Relaxed structures: In2Ga3P3Sb2

In In2Ga3P3Sb2, every P atom was replaced by N or As. Each began in the structure of In2Ga3P3Sb2, and the atoms and the lattice relaxed within its symmetry.

In2Ga3P3Sb2 (R3m), relaxed in PBEsol+D3(BJ) (VASP):
{"group": "R3m", "cell": {"a": 4.103, "c": 50.852}, "sites": [["Ga", "3a", 0, 0, 0.0075], ["Ga", "3a", 0, 0, 0.1911], ["Ga", "3a", 0, 0, 0.7992], ["In", "3a", 0, 0, 0.4032], ["In", "3a", 0, 0, 0.5976], ["P", "3a", 0, 0, 0.1453], ["P", "3a", 0, 0, 0.3533], ["P", "3a", 0, 0, 0.7532], ["Sb", "3a", 0, 0, 0.5436], ["Sb", "3a", 0, 0, 0.956]]}

In2Ga3P3Sb2 (R3m), relaxed in SOGGA (VASP):
{"group": "R3m", "cell": {"a": 4.13, "c": 51.177}, "sites": [["Ga", "3a", 0, 0, 0.0075], ["Ga", "3a", 0, 0, 0.191], ["Ga", "3a", 0, 0, 0.7992], ["In", "3a", 0, 0, 0.4033], ["In", "3a", 0, 0, 0.5976], ["P", "3a", 0, 0, 0.1453], ["P", "3a", 0, 0, 0.3534], ["P", "3a", 0, 0, 0.7532], ["Sb", "3a", 0, 0, 0.5435], ["Sb", "3a", 0, 0, 0.956]]}

In2Ga3P3Sb2 (R3m), relaxed in r2SCAN+SOC (our DFT code):
{"group": "R3m", "cell": {"a": 4.166, "c": 51.521}, "sites": [["Ga", "3a", 0, 0, 0.0072], ["Ga", "3a", 0, 0, 0.1913], ["Ga", "3a", 0, 0, 0.7991], ["In", "3a", 0, 0, 0.4032], ["In", "3a", 0, 0, 0.5978], ["P", "3a", 0, 0, 0.1456], ["P", "3a", 0, 0, 0.3534], ["P", "3a", 0, 0, 0.7532], ["Sb", "3a", 0, 0, 0.5436], ["Sb", "3a", 0, 0, 0.9557]]}

In2Ga3P3Sb2 (R3m), relaxed in HSE06 (our DFT code):
{"group": "R3m", "cell": {"a": 4.168, "c": 51.543}, "sites": [["Ga", "3a", 0, 0, 0.007], ["Ga", "3a", 0, 0, 0.1915], ["Ga", "3a", 0, 0, 0.799], ["In", "3a", 0, 0, 0.4031], ["In", "3a", 0, 0, 0.5979], ["P", "3a", 0, 0, 0.1457], ["P", "3a", 0, 0, 0.3534], ["P", "3a", 0, 0, 0.7531], ["Sb", "3a", 0, 0, 0.5438], ["Sb", "3a", 0, 0, 0.9556]]}

In2Ga3N3Sb2 (R3m), unstable to distortion according to a learned potential, relaxed in SOGGA (VASP):
{"group": "R3m", "cell": {"a": 3.236, "c": 58.724}, "sites": [["Ga", "3a", 0, 0, 0.0245], ["Ga", "3a", 0, 0, 0.1646], ["Ga", "3a", 0, 0, 0.787], ["In", "3a", 0, 0, 0.4057], ["In", "3a", 0, 0, 0.5938], ["N", "3a", 0, 0, 0.1309], ["N", "3a", 0, 0, 0.3689], ["N", "3a", 0, 0, 0.7545], ["Sb", "3a", 0, 0, 0.5417], ["Sb", "3a", 0, 0, 0.9785]]}

In2Ga3N3Sb2 (R3m), unstable to distortion according to a learned potential, relaxed in r2SCAN+SOC (our DFT code):
{"group": "R3m", "cell": {"a": 3.259, "c": 61.065}, "sites": [["Ga", "3a", 0, 0, 0.0268], ["Ga", "3a", 0, 0, 0.1618], ["Ga", "3a", 0, 0, 0.7858], ["In", "3a", 0, 0, 0.4064], ["In", "3a", 0, 0, 0.5907], ["N", "3a", 0, 0, 0.1293], ["N", "3a", 0, 0, 0.3709], ["N", "3a", 0, 0, 0.7544], ["Sb", "3a", 0, 0, 0.5412], ["Sb", "3a", 0, 0, 0.9827]]}

In2Ga3N3Sb2 (R3m), unstable to distortion according to a learned potential, relaxed in HSE06 (our DFT code):
{"group": "R3m", "cell": {"a": 3.257, "c": 60.748}, "sites": [["Ga", "3a", 0, 0, 0.0268], ["Ga", "3a", 0, 0, 0.1621], ["Ga", "3a", 0, 0, 0.7859], ["In", "3a", 0, 0, 0.4064], ["In", "3a", 0, 0, 0.5908], ["N", "3a", 0, 0, 0.1294], ["N", "3a", 0, 0, 0.3709], ["N", "3a", 0, 0, 0.7543], ["Sb", "3a", 0, 0, 0.5411], ["Sb", "3a", 0, 0, 0.9823]]}

In2Ga3As3Sb2 (R3m), relaxed in PBEsol+D3(BJ) (VASP):
{"group": "R3m", "cell": {"a": 4.201, "c": 51.802}, "sites": [["As", "3a", 0, 0, 0.1468], ["As", "3a", 0, 0, 0.3517], ["As", "3a", 0, 0, 0.7532], ["Ga", "3a", 0, 0, 0.0052], ["Ga", "3a", 0, 0, 0.1936], ["Ga", "3a", 0, 0, 0.8001], ["In", "3a", 0, 0, 0.4023], ["In", "3a", 0, 0, 0.5979], ["Sb", "3a", 0, 0, 0.5447], ["Sb", "3a", 0, 0, 0.9546]]}

In2Ga3As3Sb2 (R3m), relaxed in SOGGA (VASP):
{"group": "R3m", "cell": {"a": 4.232, "c": 52.147}, "sites": [["As", "3a", 0, 0, 0.1468], ["As", "3a", 0, 0, 0.3518], ["As", "3a", 0, 0, 0.7531], ["Ga", "3a", 0, 0, 0.0051], ["Ga", "3a", 0, 0, 0.1936], ["Ga", "3a", 0, 0, 0.8001], ["In", "3a", 0, 0, 0.4023], ["In", "3a", 0, 0, 0.598], ["Sb", "3a", 0, 0, 0.5447], ["Sb", "3a", 0, 0, 0.9545]]}

In2Ga3As3Sb2 (R3m), relaxed in r2SCAN+SOC (our DFT code):
{"group": "R3m", "cell": {"a": 4.262, "c": 52.493}, "sites": [["As", "3a", 0, 0, 0.147], ["As", "3a", 0, 0, 0.3518], ["As", "3a", 0, 0, 0.7531], ["Ga", "3a", 0, 0, 0.0049], ["Ga", "3a", 0, 0, 0.1938], ["Ga", "3a", 0, 0, 0.7999], ["In", "3a", 0, 0, 0.4023], ["In", "3a", 0, 0, 0.5982], ["Sb", "3a", 0, 0, 0.5447], ["Sb", "3a", 0, 0, 0.9543]]}

In2Ga3As3Sb2 (R3m), relaxed in HSE06 (our DFT code):
{"group": "R3m", "cell": {"a": 4.266, "c": 52.538}, "sites": [["As", "3a", 0, 0, 0.247], ["As", "3a", 0, 0, 0.6482], ["As", "3a", 0, 0, 0.8529], ["Ga", "3a", 0, 0, 0.2002], ["Ga", "3a", 0, 0, 0.806], ["Ga", "3a", 0, 0, 0.9953], ["In", "3a", 0, 0, 0.4017], ["In", "3a", 0, 0, 0.5977], ["Sb", "3a", 0, 0, 0.0459], ["Sb", "3a", 0, 0, 0.4551]]}

In2Ga3As3Sb2 (R3m), held on the lattice of In2Ga3P3Sb2, relaxed in SOGGA (VASP):
{"group": "R3m", "cell": {"a": 4.13, "c": 51.178}, "sites": [["As", "3a", 0, 0, 0.1466], ["As", "3a", 0, 0, 0.3517], ["As", "3a", 0, 0, 0.7533], ["Ga", "3a", 0, 0, 0.0054], ["Ga", "3a", 0, 0, 0.1934], ["Ga", "3a", 0, 0, 0.8002], ["In", "3a", 0, 0, 0.4022], ["In", "3a", 0, 0, 0.5977], ["Sb", "3a", 0, 0, 0.5447], ["Sb", "3a", 0, 0, 0.9549]]}

In2Ga3As3Sb2 (R3m), held on the lattice of In2Ga3P3Sb2, relaxed in r2SCAN+SOC (our DFT code):
{"group": "R3m", "cell": {"a": 4.166, "c": 51.52}, "sites": [["As", "3a", 0, 0, 0.1468], ["As", "3a", 0, 0, 0.3517], ["As", "3a", 0, 0, 0.7532], ["Ga", "3a", 0, 0, 0.0051], ["Ga", "3a", 0, 0, 0.1936], ["Ga", "3a", 0, 0, 0.8], ["In", "3a", 0, 0, 0.4022], ["In", "3a", 0, 0, 0.5979], ["Sb", "3a", 0, 0, 0.5447], ["Sb", "3a", 0, 0, 0.9547]]}

In2Ga3As3Sb2 (R3m), held on the lattice of In2Ga3P3Sb2, relaxed in HSE06 (our DFT code):
{"group": "R3m", "cell": {"a": 4.168, "c": 51.54}, "sites": [["As", "3a", 0, 0, 0.1469], ["As", "3a", 0, 0, 0.3517], ["As", "3a", 0, 0, 0.7531], ["Ga", "3a", 0, 0, 0.0049], ["Ga", "3a", 0, 0, 0.1938], ["Ga", "3a", 0, 0, 0.7999], ["In", "3a", 0, 0, 0.4021], ["In", "3a", 0, 0, 0.5981], ["Sb", "3a", 0, 0, 0.5449], ["Sb", "3a", 0, 0, 0.9545]]}
